Relaxed structures: Ti2PBi

One point defect at a time was put into Ti2PBi: Bi-on-P antisite; P-on-Bi antisite; H interstitial. The perfect cell has 32 atoms. Its lattice was held, and the atoms relaxed.

A neutral Bi-on-P antisite in Ti2PBi (P63/mmc), 32-atom cell, relaxed in r2SCAN:
{"group": "P-3m1", "cell": {"a": 7.354, "c": 12.849}, "sites": [["Bi", "1a", 0, 0, 0], ["Bi", "2d", "1/3", "2/3", 0.7376], ["Bi", "6i", 0.1665, 0.333, 0.2501], ["P", "1b", 0, 0, 0.5], ["P", "3e", 0, 0.5, 0], ["P", "3f", 0, 0.5, 0.5], ["Ti", "2d", "1/3", "2/3", 0.0977], ["Ti", "2d", "1/3", "2/3", 0.4052], ["Ti", "6i", 0.164, 0.3279, 0.5944], ["Ti", "6i", 0.1852, 0.3704, 0.8964]]}

A neutral Bi-on-P antisite in Ti2PBi (P63/mmc), 32-atom cell, relaxed in PBEsol:
{"group": "P-3m1", "cell": {"a": 7.261, "c": 12.8}, "sites": [["Bi", "1a", 0, 0, 0], ["Bi", "2d", "1/3", "2/3", 0.737], ["Bi", "6i", 0.1664, 0.3327, 0.25], ["P", "1b", 0, 0, 0.5], ["P", "3e", 0, 0.5, 0], ["P", "3f", 0, 0.5, 0.5], ["Ti", "2d", "1/3", "2/3", 0.0973], ["Ti", "2d", "1/3", "2/3", 0.4055], ["Ti", "6i", 0.1639, 0.3279, 0.5941], ["Ti", "6i", 0.1856, 0.3711, 0.8965]]}

A neutral P-on-Bi antisite in Ti2PBi (P63/mmc), 32-atom cell, relaxed in r2SCAN:
{"group": "P-6m2", "cell": {"a": 7.354, "c": 12.849}, "sites": [["Bi", "1d", "1/3", "2/3", 0.5], ["Bi", "3j", 0.168, 0.3361, 0], ["Bi", "3k", 0.3311, 0.1656, 0.5], ["P", "1e", "2/3", "1/3", 0], ["P", "2g", 0, 0, 0.2342], ["P", "6n", 0.5003, 0.0005, 0.2483], ["Ti", "2h", "1/3", "2/3", 0.1537], ["Ti", "2i", "2/3", "1/3", 0.3443], ["Ti", "6n", 0.1633, 0.3265, 0.3408], ["Ti", "6n", 0.3601, 0.1801, 0.1432]]}

A neutral P-on-Bi antisite in Ti2PBi (P63/mmc), 32-atom cell, relaxed in PBEsol:
{"group": "P-6m2", "cell": {"a": 7.261, "c": 12.8}, "sites": [["Bi", "1f", "2/3", "1/3", 0.5], ["Bi", "3j", 0.5012, 0.0025, 0], ["Bi", "3k", 0.1677, 0.3355, 0.5], ["P", "1a", 0, 0, 0], ["P", "2h", "1/3", "2/3", 0.2314], ["P", "6n", 0.3332, 0.1666, 0.2486], ["Ti", "2g", 0, 0, 0.3442], ["Ti", "2i", "2/3", "1/3", 0.1542], ["Ti", "6n", 0.0093, 0.5047, 0.3401], ["Ti", "6n", 0.1525, 0.3049, 0.1433]]}

A neutral H interstitial in Ti2PBi (P63/mmc), 32-atom cell, relaxed in r2SCAN:
{"group": "P3m1", "cell": {"a": 7.354, "c": 12.849}, "sites": [["Bi", "1a", 0, 0, 0.7525], ["Bi", "1b", "1/3", "2/3", 0.2512], ["Bi", "3d", 0.0048, 0.5024, 0.7457], ["Bi", "3d", 0.3323, 0.1661, 0.2479], ["H", "1c", "2/3", "1/3", 0.8665], ["P", "1c", "2/3", "1/3", 0.018], ["P", "1c", "2/3", "1/3", 0.5], ["P", "3d", 0.1656, 0.3311, 0.9953], ["P", "3d", 0.1664, 0.3329, 0.4975], ["Ti", "1a", 0, 0, 0.0928], ["Ti", "1a", 0, 0, 0.403], ["Ti", "1b", "1/3", "2/3", 0.5908], ["Ti", "1b", "1/3", "2/3", 0.9018], ["Ti", "3d", 0.01, 0.505, 0.0944], ["Ti", "3d", 0.3307, 0.1653, 0.5944], ["Ti", "3d", 0.3532, 0.1766, 0.9036], ["Ti", "3d", 0.5013, 0.0027, 0.4028]]}

A neutral H interstitial in Ti2PBi (P63/mmc), 32-atom cell, relaxed in PBEsol:
{"group": "P3m1", "cell": {"a": 7.261, "c": 12.8}, "sites": [["Bi", "1a", 0, 0, 0.7535], ["Bi", "1b", "1/3", "2/3", 0.2522], ["Bi", "3d", 0.0049, 0.5025, 0.7458], ["Bi", "3d", 0.3327, 0.1663, 0.2475], ["H", "1c", "2/3", "1/3", 0.8634], ["P", "1c", "2/3", "1/3", 0.0197], ["P", "1c", "2/3", "1/3", 0.501], ["P", "3d", 0.1652, 0.3304, 0.9946], ["P", "3d", 0.1665, 0.333, 0.4973], ["Ti", "1a", 0, 0, 0.0923], ["Ti", "1a", 0, 0, 0.4031], ["Ti", "1b", "1/3", "2/3", 0.5906], ["Ti", "1b", "1/3", "2/3", 0.9022], ["Ti", "3d", 0.0136, 0.5068, 0.0941], ["Ti", "3d", 0.3298, 0.1649, 0.5942], ["Ti", "3d", 0.3546, 0.1773, 0.9044], ["Ti", "3d", 0.502, 0.0039, 0.4032]]}
